Relaxed structures: BaMgGa3

In BaMgGa3, every Mg atom was replaced by Zn, Ag, Cd or In. Each began in the structure of BaMgGa3, and the atoms and the lattice relaxed within its symmetry.

BaMgGa3 (I-4m2), relaxed in vdW-DF2 (SIESTA):
{"group": "I-4m2", "cell": {"a": 4.756, "c": 12.07}, "sites": [["Ba", "2a", 0, 0, 0], ["Ga", "2d", 0, 0.5, 0.75], ["Ga", "4e", 0, 0, 0.3849], ["Mg", "2c", 0, 0.5, 0.25]]}

BaZnGa3 (I-4m2), relaxed in AM05 (VASP):
{"group": "I-4m2", "cell": {"a": 4.464, "c": 10.749}, "sites": [["Ba", "2a", 0, 0, 0], ["Ga", "2d", 0, 0.5, 0.75], ["Ga", "4e", 0, 0, 0.3789], ["Zn", "2c", 0, 0.5, 0.25]]}

BaZnGa3 (I-4m2), relaxed in r2SCAN+rVV10 (our DFT code):
{"group": "I-4m2", "cell": {"a": 4.478, "c": 10.804}, "sites": [["Ba", "2a", 0, 0, 0], ["Ga", "2d", 0, 0.5, 0.75], ["Ga", "4e", 0, 0, 0.3784], ["Zn", "2c", 0, 0.5, 0.25]]}

BaZnGa3 (I-4m2), relaxed in TM (VASP):
{"group": "I-4m2", "cell": {"a": 4.441, "c": 10.732}, "sites": [["Ba", "2a", 0, 0, 0], ["Ga", "2d", 0, 0.5, 0.75], ["Ga", "4e", 0, 0, 0.379], ["Zn", "2c", 0, 0.5, 0.25]]}

BaZnGa3 (I-4m2), relaxed in vdW-DF2 (SIESTA):
{"group": "I-4m2", "cell": {"a": 4.807, "c": 11.342}, "sites": [["Ba", "2a", 0, 0, 0], ["Ga", "2d", 0, 0.5, 0.75], ["Ga", "4e", 0, 0, 0.3781], ["Zn", "2c", 0, 0.5, 0.25]]}

BaAgGa3 (I-4m2), relaxed in PBEsol (our DFT code):
{"group": "I-4m2", "cell": {"a": 4.504, "c": 10.87}, "sites": [["Ag", "2c", 0, 0.5, 0.25], ["Ba", "2a", 0, 0, 0], ["Ga", "2d", 0, 0.5, 0.75], ["Ga", "4e", 0, 0, 0.3796]]}

BaAgGa3 (I-4m2), relaxed in AM05 (VASP):
{"group": "I-4m2", "cell": {"a": 4.507, "c": 10.893}, "sites": [["Ag", "2c", 0, 0.5, 0.25], ["Ba", "2a", 0, 0, 0], ["Ga", "2d", 0, 0.5, 0.75], ["Ga", "4e", 0, 0, 0.3796]]}

BaAgGa3 (I-4m2), relaxed in r2SCAN+rVV10 (our DFT code):
{"group": "I-4m2", "cell": {"a": 4.53, "c": 10.92}, "sites": [["Ag", "2c", 0, 0.5, 0.25], ["Ba", "2a", 0, 0, 0], ["Ga", "2d", 0, 0.5, 0.75], ["Ga", "4e", 0, 0, 0.3793]]}

BaAgGa3 (I-4m2), relaxed in TM (VASP):
{"group": "I-4m2", "cell": {"a": 4.493, "c": 10.887}, "sites": [["Ag", "2c", 0, 0.5, 0.25], ["Ba", "2a", 0, 0, 0], ["Ga", "2d", 0, 0.5, 0.75], ["Ga", "4e", 0, 0, 0.3799]]}

BaAgGa3 (I-4m2), relaxed in HSE06 (our DFT code):
{"group": "I-4m2", "cell": {"a": 4.579, "c": 11.039}, "sites": [["Ag", "2c", 0, 0.5, 0.25], ["Ba", "2a", 0, 0, 0], ["Ga", "2d", 0, 0.5, 0.75], ["Ga", "4e", 0, 0, 0.3797]]}

BaAgGa3 (I-4m2), relaxed in vdW-DF2 (SIESTA):
{"group": "I-4m2", "cell": {"a": 4.896, "c": 11.337}, "sites": [["Ag", "2c", 0, 0.5, 0.25], ["Ba", "2a", 0, 0, 0], ["Ga", "2d", 0, 0.5, 0.75], ["Ga", "4e", 0, 0, 0.3786]]}

BaCdGa3 (I-4m2), relaxed in PBEsol (our DFT code):
{"group": "I-4m2", "cell": {"a": 4.552, "c": 11.065}, "sites": [["Ba", "2a", 0, 0, 0], ["Cd", "2c", 0, 0.5, 0.25], ["Ga", "2d", 0, 0.5, 0.75], ["Ga", "4e", 0, 0, 0.3841]]}

BaCdGa3 (I-4m2), relaxed in AM05 (VASP):
{"group": "I-4m2", "cell": {"a": 4.558, "c": 11.094}, "sites": [["Ba", "2a", 0, 0, 0], ["Cd", "2c", 0, 0.5, 0.25], ["Ga", "2d", 0, 0.5, 0.75], ["Ga", "4e", 0, 0, 0.3842]]}

BaCdGa3 (I-4m2), relaxed in r2SCAN+rVV10 (our DFT code):
{"group": "I-4m2", "cell": {"a": 4.567, "c": 11.152}, "sites": [["Ba", "2a", 0, 0, 0], ["Cd", "2c", 0, 0.5, 0.25], ["Ga", "2d", 0, 0.5, 0.75], ["Ga", "4e", 0, 0, 0.3843]]}

BaCdGa3 (I-4m2), relaxed in TM (VASP):
{"group": "I-4m2", "cell": {"a": 4.524, "c": 11.13}, "sites": [["Ba", "2a", 0, 0, 0], ["Cd", "2c", 0, 0.5, 0.25], ["Ga", "2d", 0, 0.5, 0.75], ["Ga", "4e", 0, 0, 0.3853]]}

BaCdGa3 (I-4m2), relaxed in HSE06 (our DFT code):
{"group": "I-4m2", "cell": {"a": 4.589, "c": 11.362}, "sites": [["Ba", "2a", 0, 0, 0], ["Cd", "2c", 0, 0.5, 0.25], ["Ga", "2d", 0, 0.5, 0.75], ["Ga", "4e", 0, 0, 0.3854]]}

BaCdGa3 (I-4m2), relaxed in vdW-DF2 (SIESTA):
{"group": "I-4m2", "cell": {"a": 4.927, "c": 11.691}, "sites": [["Ba", "2a", 0, 0, 0], ["Cd", "2c", 0, 0.5, 0.25], ["Ga", "2d", 0, 0.5, 0.75], ["Ga", "4e", 0, 0, 0.3842]]}

BaInGa3 (I-4m2), relaxed in PBEsol (our DFT code):
{"group": "I-4m2", "cell": {"a": 4.633, "c": 10.943}, "sites": [["Ba", "2a", 0, 0, 0], ["Ga", "2d", 0, 0.5, 0.75], ["Ga", "4e", 0, 0, 0.3843], ["In", "2c", 0, 0.5, 0.25]]}

BaInGa3 (I-4m2), relaxed in AM05 (VASP):
{"group": "I-4m2", "cell": {"a": 4.634, "c": 10.967}, "sites": [["Ba", "2a", 0, 0, 0], ["Ga", "2d", 0, 0.5, 0.75], ["Ga", "4e", 0, 0, 0.3844], ["In", "2c", 0, 0.5, 0.25]]}

BaInGa3 (I-4m2), relaxed in r2SCAN+rVV10 (our DFT code):
{"group": "I-4m2", "cell": {"a": 4.649, "c": 10.998}, "sites": [["Ba", "2a", 0, 0, 0], ["Ga", "2d", 0, 0.5, 0.75], ["Ga", "4e", 0, 0, 0.3842], ["In", "2c", 0, 0.5, 0.25]]}

BaInGa3 (I-4m2), relaxed in TM (VASP):
{"group": "I-4m2", "cell": {"a": 4.608, "c": 10.958}, "sites": [["Ba", "2a", 0, 0, 0], ["Ga", "2d", 0, 0.5, 0.75], ["Ga", "4e", 0, 0, 0.3845], ["In", "2c", 0, 0.5, 0.25]]}

BaInGa3 (I-4m2), relaxed in HSE06 (our DFT code):
{"group": "I-4m2", "cell": {"a": 4.693, "c": 11.124}, "sites": [["Ba", "2a", 0, 0, 0], ["Ga", "2d", 0, 0.5, 0.75], ["Ga", "4e", 0, 0, 0.3842], ["In", "2c", 0, 0.5, 0.25]]}

BaInGa3 (I-4m2), relaxed in vdW-DF2 (SIESTA):
{"group": "I-4m2", "cell": {"a": 5.03, "c": 11.594}, "sites": [["Ba", "2a", 0, 0, 0], ["Ga", "2d", 0, 0.5, 0.75], ["Ga", "4e", 0, 0, 0.3838], ["In", "2c", 0, 0.5, 0.25]]}

BaAgGa3 (I-4m2), held on the lattice of BaMgGa3, relaxed in r2SCAN (our DFT code):
{"group": "I-4m2", "cell": {"a": 4.544, "c": 11.465}, "sites": [["Ag", "2c", 0, 0.5, 0.25], ["Ba", "2a", 0, 0, 0], ["Ga", "2d", 0, 0.5, 0.75], ["Ga", "4e", 0, 0, 0.3775]]}

BaAgGa3 (I-4m2), held on the lattice of BaMgGa3, relaxed in PBEsol (our DFT code):
{"group": "I-4m2", "cell": {"a": 4.502, "c": 11.35}, "sites": [["Ag", "2c", 0, 0.5, 0.25], ["Ba", "2a", 0, 0, 0], ["Ga", "2d", 0, 0.5, 0.75], ["Ga", "4e", 0, 0, 0.3786]]}

BaAgGa3 (I-4m2), held on the lattice of BaMgGa3, relaxed in AM05 (VASP):
{"group": "I-4m2", "cell": {"a": 4.508, "c": 11.371}, "sites": [["Ag", "2c", 0, 0.5, 0.25], ["Ba", "2a", 0, 0, 0], ["Ga", "2d", 0, 0.5, 0.75], ["Ga", "4e", 0, 0, 0.3785]]}

BaAgGa3 (I-4m2), held on the lattice of BaMgGa3, relaxed in r2SCAN+rVV10 (our DFT code):
{"group": "I-4m2", "cell": {"a": 4.523, "c": 11.404}, "sites": [["Ag", "2c", 0, 0.5, 0.25], ["Ba", "2a", 0, 0, 0], ["Ga", "2d", 0, 0.5, 0.75], ["Ga", "4e", 0, 0, 0.3781]]}

BaAgGa3 (I-4m2), held on the lattice of BaMgGa3, relaxed in TM (VASP):
{"group": "I-4m2", "cell": {"a": 4.491, "c": 11.281}, "sites": [["Ag", "2c", 0, 0.5, 0.25], ["Ba", "2a", 0, 0, 0], ["Ga", "2d", 0, 0.5, 0.75], ["Ga", "4e", 0, 0, 0.3799]]}

BaAgGa3 (I-4m2), held on the lattice of BaMgGa3, relaxed in HSE06 (our DFT code):
{"group": "I-4m2", "cell": {"a": 4.554, "c": 11.524}, "sites": [["Ag", "2c", 0, 0.5, 0.25], ["Ba", "2a", 0, 0, 0], ["Ga", "2d", 0, 0.5, 0.75], ["Ga", "4e", 0, 0, 0.3793]]}

BaAgGa3 (I-4m2), held on the lattice of BaMgGa3, relaxed in vdW-DF2 (SIESTA):
{"group": "I-4m2", "cell": {"a": 4.758, "c": 12.068}, "sites": [["Ag", "2c", 0, 0.5, 0.25], ["Ba", "2a", 0, 0, 0], ["Ga", "2d", 0, 0.5, 0.75], ["Ga", "4e", 0, 0, 0.3783]]}
